Relaxed structures: Co3Ir

In Co3Ir, a fraction x of the Co atoms was replaced by Rh. Every composition used one cell of 4 atoms with 3 of these sites, and the atoms and the lattice relaxed.

Rh3Ir (Pmm2), relaxed in PBE (VASP):
{"group": "Pmm2", "cell": {"a": 2.73, "b": 4.4, "c": 4.727}, "sites": [["Ir", "1b", 0, 0.5, 0.8334], ["Rh", "1a", 0, 0, 0.1661], ["Rh", "1c", 0.5, 0, 0.6668], ["Rh", "1d", 0.5, 0.5, 0.3337]]}
